Relaxed structures: Sn6Ge3Si5

In Sn6Ge3Si5, one Sn atom in 18 (site 3 of 6) was replaced by Al or Ga. All runs used one cell of 42 atoms, in which the atoms and the lattice relaxed.

Sn6Ge3Si5 (Cm), relaxed in r2SCAN:
{"group": "Cm", "cell": {"a": 7.318, "b": 4.225, "c": 24.38, "beta": 95.75}, "sites": [["Ge", "2a", 0.0335, 0, 0.1005], ["Ge", "2a", 0.1419, 0.5, 0.9257], ["Ge", "2a", 0.4328, 0.5, 0.7982], ["Si", "2a", 0.0665, 0, 0.1998], ["Si", "2a", 0.1091, 0.5, 0.827], ["Si", "2a", 0.2811, 0.5, 0.3435], ["Si", "2a", 0.3572, 0, 0.0716], ["Si", "2a", 0.3997, 0.5, 0.6987], ["Sn", "2a", 0.1821, 0, 0.5463], ["Sn", "2a", 0.221, 0, 0.6626], ["Sn", "2a", 0.2453, 0.5, 0.236], ["Sn", "2a", 0.3214, 0, 0.9643], ["Sn", "2a", 0.4598, 0, 0.3798], ["Sn", "2a", 0.4987, 0, 0.4961]]}

Sn6Ge3Si5 (Cm), relaxed in PBEsol:
{"group": "Cm", "cell": {"a": 7.294, "b": 4.211, "c": 24.312, "beta": 95.75}, "sites": [["Ge", "2a", 0.0671, 0, 0.2016], ["Ge", "2a", 0.3582, 0, 0.0743], ["Ge", "2a", 0.4666, 0.5, 0.8997], ["Si", "2a", 0.1003, 0, 0.3013], ["Si", "2a", 0.1428, 0.5, 0.9283], ["Si", "2a", 0.219, 0, 0.6566], ["Si", "2a", 0.391, 0, 0.1732], ["Si", "2a", 0.4335, 0.5, 0.8002], ["Sn", "2a", 0.0014, 0.5, 0.5041], ["Sn", "2a", 0.0402, 0.5, 0.6203], ["Sn", "2a", 0.1786, 0.5, 0.0355], ["Sn", "2a", 0.2547, 0, 0.764], ["Sn", "2a", 0.279, 0.5, 0.3374], ["Sn", "2a", 0.3178, 0.5, 0.4535]]}

Sn6Ge3Si5 (Cm), relaxed in r2SCAN+D3(BJ)-ATM:
{"group": "Cm", "cell": {"a": 7.295, "b": 4.212, "c": 24.301, "beta": 95.75}, "sites": [["Ge", "2a", 0.0335, 0, 0.1005], ["Ge", "2a", 0.1418, 0.5, 0.9257], ["Ge", "2a", 0.4327, 0.5, 0.7981], ["Si", "2a", 0.0666, 0, 0.1999], ["Si", "2a", 0.109, 0.5, 0.827], ["Si", "2a", 0.2811, 0.5, 0.3435], ["Si", "2a", 0.3572, 0, 0.0716], ["Si", "2a", 0.3996, 0.5, 0.6986], ["Sn", "2a", 0.1822, 0, 0.5464], ["Sn", "2a", 0.2209, 0, 0.6625], ["Sn", "2a", 0.2454, 0.5, 0.2361], ["Sn", "2a", 0.3214, 0, 0.9643], ["Sn", "2a", 0.4599, 0, 0.3798], ["Sn", "2a", 0.4987, 0, 0.496]]}

Al substituting for Sn (site 3 of 6) in Sn6Ge3Si5 (Cm), 1 in 18, relaxed in r2SCAN:
42
Lattice="0.0008 7.2711 0.0001 6.2981 3.6362 0.0001 -2.0998 -1.2123 -24.299" pbc="T T T"
Sn 0 0 -23.439
Sn 2.099 3.636 -23.439
Sn 4.199 7.271 -23.44
Ge 2.099 1.212 -22.48
Ge -0.001 4.847 -22.48
Ge 4.199 4.848 -22.48
Si 2.099 1.212 -20.089
Si 0 4.847 -20.09
Si 4.199 4.848 -20.089
Ge 0.001 2.423 -19.365
Ge 4.198 2.425 -19.365
Ge 2.099 6.059 -19.366
Si -0.014 2.431 -16.958
Si 2.113 6.067 -16.958
Si 4.199 9.679 -16.958
Sn 0 0 -16.073
Sn 2.099 3.636 -16.073
Sn 4.199 7.271 -16.016
Al 4.199 7.272 -13.357
Sn 0.001 0.001 -13.243
Sn 2.101 3.636 -13.243
Sn -0.133 4.771 -12.073
Sn 4.199 5.002 -12.07
Sn 2.234 8.406 -12.07
Sn 2.097 1.212 -9.256
Sn 0.001 4.848 -9.258
Sn 4.198 4.846 -9.256
Si -0.002 2.424 -8.358
Si 2.1 6.06 -8.358
Si 4.199 9.693 -8.358
Sn 0.002 2.423 -5.756
Sn 4.199 2.426 -5.756
Sn 2.098 6.058 -5.756
Si 0 0 -4.861
Si 2.1 3.636 -4.861
Si 4.199 7.271 -4.866
Ge 0 0 -2.453
Ge 2.1 3.636 -2.453
Ge 4.199 7.272 -2.457
Si 2.1 1.212 -1.741
Si 0 4.847 -1.742
Si 4.199 4.848 -1.741

Al substituting for Sn (site 3 of 6) in Sn6Ge3Si5 (Cm), 1 in 18, relaxed in PBEsol:
42
Lattice="0.0007 7.2497 0.0003 6.2795 3.6255 0.0005 -2.0948 -1.2095 -24.2306" pbc="T T T"
Sn -0.001 -0.001 -23.38
Sn 2.092 3.625 -23.379
Sn 4.184 7.249 -23.382
Ge 2.092 1.207 -22.408
Ge -0.003 4.831 -22.408
Ge 4.185 4.833 -22.408
Si -0.003 4.831 -20.019
Si 4.185 4.833 -20.018
Si 2.093 8.457 -20.018
Ge 0.001 2.414 -19.321
Ge 4.184 2.419 -19.32
Ge 2.089 6.039 -19.321
Si -0.012 2.42 -16.915
Si 2.099 6.045 -16.916
Si 4.184 9.655 -16.915
Sn -0.003 -0.002 -16.02
Sn 2.09 3.623 -16.02
Sn 4.183 7.248 -15.995
Al 4.187 7.25 -13.348
Sn 0.003 0.002 -13.198
Sn 2.097 3.626 -13.197
Sn -0.144 4.749 -12.036
Sn 4.189 5.003 -12.031
Sn 2.242 8.375 -12.031
Sn 2.091 1.209 -9.229
Sn 0.001 4.833 -9.233
Sn 4.186 4.832 -9.228
Si -0.003 2.418 -8.333
Si 2.094 6.042 -8.333
Si 4.187 9.663 -8.332
Sn 0.003 2.416 -5.739
Sn 4.187 2.42 -5.739
Sn 2.091 6.04 -5.739
Si 4.187 7.25 -4.851
Si 0 0.001 -4.844
Si 2.094 3.625 -4.844
Ge 0 0 -2.439
Ge 2.094 3.625 -2.439
Ge 4.187 7.25 -2.444
Si 2.094 1.208 -1.743
Si 0 4.833 -1.745
Si 4.187 4.834 -1.743

Al substituting for Sn (site 3 of 6) in Sn6Ge3Si5 (Cm), 1 in 18, relaxed in r2SCAN+D3(BJ)-ATM:
42
Lattice="0.0011 7.246 -0.0001 6.2769 3.6239 -0.0002 -2.0918 -1.2077 -24.2234" pbc="T T T"
Sn 0.001 0 -23.367
Sn 2.093 3.624 -23.367
Sn 4.185 7.247 -23.368
Ge 2.092 1.208 -22.41
Ge 0 4.83 -22.41
Ge 4.185 4.831 -22.41
Si 2.093 1.208 -20.026
Si 0.001 4.831 -20.026
Si 4.186 4.832 -20.026
Ge 0.002 2.415 -19.304
Ge 4.185 2.417 -19.304
Ge 2.092 6.038 -19.305
Si -0.012 2.424 -16.904
Si 2.108 6.047 -16.904
Si 4.187 9.647 -16.904
Sn 0.001 0 -16.021
Sn 2.094 3.624 -16.021
Sn 4.186 7.247 -15.966
Al 4.186 7.247 -13.319
Sn 0 0.001 -13.201
Sn 2.093 3.623 -13.202
Sn -0.134 4.753 -12.032
Sn 4.184 4.987 -12.031
Sn 2.228 8.375 -12.031
Sn 2.09 1.209 -9.228
Sn 0.002 4.831 -9.229
Sn 4.185 4.829 -9.228
Si -0.002 2.416 -8.333
Si 2.094 6.039 -8.333
Si 4.185 9.66 -8.333
Sn 0.003 2.414 -5.74
Sn 4.185 2.419 -5.74
Sn 2.091 6.037 -5.74
Si 4.185 7.247 -4.853
Si 0 0 -4.847
Si 2.093 3.623 -4.847
Ge 4.186 7.247 -2.451
Ge 0 0 -2.447
Ge 2.093 3.623 -2.447
Si 2.093 1.208 -1.737
Si 0 4.83 -1.738
Si 4.185 4.832 -1.737

Al substituting for Sn (site 3 of 6) in Sn6Ge3Si5 (Cm), 1 in 18, relaxed in HSE06:
42
Lattice="0.0005 7.2532 -0.0002 6.2822 3.627 -0.0004 -2.093 -1.2084 -24.3179" pbc="T T T"
Sn 0.001 0 -23.446
Sn 2.095 3.628 -23.446
Sn 4.189 7.254 -23.446
Ge 2.095 1.209 -22.505
Ge 0 4.836 -22.505
Ge 4.189 4.836 -22.505
Si 2.096 1.21 -20.108
Si 0.002 4.836 -20.107
Si 4.19 4.837 -20.108
Ge 0.003 2.418 -19.376
Ge 4.189 2.42 -19.376
Ge 2.095 6.045 -19.376
Si -0.01 2.426 -16.963
Si 2.109 6.053 -16.963
Si 4.191 9.658 -16.964
Sn 0.002 0.001 -16.084
Sn 2.096 3.628 -16.084
Sn 4.19 7.255 -16.034
Al 4.189 7.254 -13.378
Sn -0.001 -0.001 -13.257
Sn 2.093 3.626 -13.258
Sn -0.135 4.757 -12.072
Sn 4.187 4.99 -12.075
Sn 2.228 8.383 -12.075
Sn 2.094 1.21 -9.265
Sn 0.002 4.836 -9.263
Sn 4.189 4.835 -9.265
Si -0.001 2.418 -8.368
Si 2.097 6.046 -8.369
Si 4.189 9.67 -8.369
Sn 0.003 2.416 -5.769
Sn 4.188 2.421 -5.769
Sn 2.093 6.043 -5.769
Si 0 0 -4.876
Si 2.094 3.627 -4.876
Si 4.189 7.254 -4.882
Ge 0 0 -2.465
Ge 2.094 3.627 -2.465
Ge 4.189 7.254 -2.469
Si 2.094 1.209 -1.727
Si 0 4.835 -1.727
Si 4.188 4.836 -1.727

Ga substituting for Sn (site 3 of 6) in Sn6Ge3Si5 (Cm), 1 in 18, relaxed in r2SCAN:
42
Lattice="0.0011 7.2705 -0.0004 6.2981 3.6362 -0.0008 -2.0973 -1.2109 -24.2615" pbc="T T T"
Sn 0.002 0.001 -23.399
Sn 2.102 3.637 -23.4
Sn 4.201 7.272 -23.398
Ge 2.1 1.214 -22.44
Ge 0.002 4.848 -22.44
Ge 4.201 4.847 -22.44
Si 2.1 1.214 -20.049
Si 0.003 4.849 -20.049
Si 4.201 4.847 -20.05
Ge -0.001 2.426 -19.325
Ge 2.104 6.062 -19.326
Ge 4.202 9.693 -19.326
Si -0.015 2.435 -16.918
Si 2.119 6.07 -16.918
Si 4.202 9.676 -16.918
Sn 0.002 0.001 -16.046
Sn 2.102 3.637 -16.046
Sn 4.201 7.272 -15.957
Ga 4.203 7.273 -13.331
Sn 0.001 0.002 -13.225
Sn 2.103 3.636 -13.226
Sn -0.14 4.766 -12.077
Sn 4.2 5.014 -12.075
Sn 2.245 8.4 -12.075
Sn -0.003 4.845 -9.258
Sn 4.198 4.85 -9.255
Sn 2.102 8.481 -9.255
Si 0 2.423 -8.356
Si 4.198 2.424 -8.357
Si 2.098 6.058 -8.357
Sn 0.004 2.422 -5.754
Sn 4.2 2.428 -5.754
Sn 2.098 6.058 -5.754
Si 0.001 0 -4.857
Si 2.1 3.636 -4.858
Si 4.2 7.272 -4.867
Ge 0.001 0 -2.45
Ge 2.1 3.636 -2.451
Ge 4.2 7.272 -2.457
Si 2.1 1.212 -1.739
Si 0.001 4.847 -1.738
Si 4.2 4.849 -1.74

Ga substituting for Sn (site 3 of 6) in Sn6Ge3Si5 (Cm), 1 in 18, relaxed in PBEsol:
42
Lattice="0.0009 7.2486 0 6.2788 3.6251 0 -2.0931 -1.2085 -24.1939" pbc="T T T"
Sn 2.093 3.625 -23.342
Sn 0.001 7.248 -23.342
Sn 4.185 7.248 -23.341
Ge 2.092 1.209 -22.368
Ge 0 4.832 -22.369
Ge 4.186 4.832 -22.368
Si 2.092 1.209 -19.979
Si 0.001 4.833 -19.979
Si 4.186 4.832 -19.979
Ge -0.001 2.417 -19.281
Ge 2.095 6.041 -19.282
Ge 4.187 9.664 -19.281
Si -0.013 2.424 -16.875
Si 2.107 6.048 -16.876
Si 4.187 9.65 -16.875
Sn 0 0 -15.995
Sn 2.093 3.625 -15.995
Sn 4.186 7.249 -15.93
Ga 4.187 7.249 -13.319
Sn 0.001 0.001 -13.183
Sn 2.094 3.625 -13.183
Sn -0.153 4.744 -12.038
Sn 4.186 5.01 -12.036
Sn 2.247 8.368 -12.036
Sn -0.003 4.83 -9.23
Sn 4.186 4.836 -9.229
Sn 2.096 8.455 -9.229
Si 0.001 2.416 -8.331
Si 4.185 2.417 -8.331
Si 2.092 6.04 -8.331
Sn 0.004 2.414 -5.737
Sn 4.186 2.421 -5.737
Sn 2.09 6.039 -5.737
Si 4.187 7.249 -4.851
Si 0 0 -4.84
Si 2.093 3.625 -4.84
Ge 0 0 -2.436
Ge 2.093 3.625 -2.436
Ge 4.187 7.249 -2.444
Si 0 4.832 -1.741
Si 4.186 4.834 -1.742
Si 2.095 8.457 -1.742

Ga substituting for Sn (site 3 of 6) in Sn6Ge3Si5 (Cm), 1 in 18, relaxed in r2SCAN+D3(BJ)-ATM:
42
Lattice="0.0014 7.2461 0 6.2774 3.6243 0 -2.0926 -1.2082 -24.1836" pbc="T T T"
Sn 0.001 0 -23.325
Sn 2.093 3.624 -23.325
Sn 4.185 7.246 -23.323
Ge 2.091 1.208 -22.367
Ge 0 4.83 -22.367
Ge 4.185 4.83 -22.367
Si 2.092 1.209 -19.983
Si 0.002 4.831 -19.983
Si 4.186 4.83 -19.983
Ge -0.002 2.417 -19.262
Ge 2.096 6.04 -19.262
Ge 4.187 9.659 -19.262
Si -0.016 2.426 -16.861
Si 2.111 6.049 -16.861
Si 4.187 9.643 -16.861
Sn 0.001 0 -15.991
Sn 2.093 3.624 -15.991
Sn 4.186 7.247 -15.903
Ga 4.186 7.247 -13.29
Sn 0 0 -13.182
Sn 2.093 3.624 -13.182
Sn -0.144 4.747 -12.035
Sn 4.185 4.997 -12.035
Sn 2.237 8.371 -12.035
Sn -0.002 4.829 -9.227
Sn 4.185 4.835 -9.227
Sn 2.097 8.453 -9.227
Si 0.001 2.415 -8.331
Si 4.185 2.417 -8.331
Si 2.092 6.038 -8.331
Sn 0.004 2.413 -5.737
Sn 4.185 2.42 -5.737
Sn 2.09 6.037 -5.737
Si 4.186 7.247 -4.852
Si 0 0 -4.843
Si 2.092 3.623 -4.843
Ge 0 0 -2.443
Ge 2.093 3.624 -2.443
Ge 4.186 7.247 -2.449
Si 2.093 1.208 -1.735
Si 0 4.83 -1.733
Si 4.185 4.832 -1.735

Ga substituting for Sn (site 3 of 6) in Sn6Ge3Si5 (Cm), 1 in 18, relaxed in HSE06:
42
Lattice="0.0011 7.2532 -0.0003 6.2831 3.6276 -0.0006 -2.0926 -1.2082 -24.2843" pbc="T T T"
Sn 0.003 0.001 -23.41
Sn 2.097 3.629 -23.411
Sn 4.191 7.255 -23.41
Ge 2.095 1.21 -22.469
Ge 0.002 4.836 -22.469
Ge 4.191 4.836 -22.47
Si 2.095 1.211 -20.072
Si 0.003 4.837 -20.072
Si 4.191 4.836 -20.072
Ge 0 2.419 -19.339
Ge 2.098 6.046 -19.34
Ge 4.191 9.671 -19.34
Si -0.013 2.427 -16.926
Si 2.111 6.054 -16.927
Si 4.192 9.656 -16.927
Sn 0.001 0.001 -16.056
Sn 2.096 3.628 -16.056
Sn 4.191 7.255 -15.983
Ga 4.191 7.255 -13.357
Sn 0.001 0.001 -13.239
Sn 2.096 3.627 -13.239
Sn -0.14 4.754 -12.077
Sn 4.189 5.001 -12.077
Sn 2.238 8.38 -12.077
Sn -0.002 4.834 -9.264
Sn 4.189 4.839 -9.263
Sn 2.098 8.461 -9.263
Si 0.001 2.417 -8.366
Si 4.189 2.419 -8.367
Si 2.094 6.044 -8.367
Sn 0.004 2.416 -5.767
Sn 4.189 2.422 -5.767
Sn 2.093 6.043 -5.767
Si 0 0 -4.873
Si 2.095 3.627 -4.873
Si 4.19 7.254 -4.882
Ge 0 0 -2.462
Ge 2.095 3.627 -2.462
Ge 4.19 7.254 -2.468
Si 2.095 1.209 -1.725
Si 0 4.835 -1.724
Si 4.189 4.837 -1.725
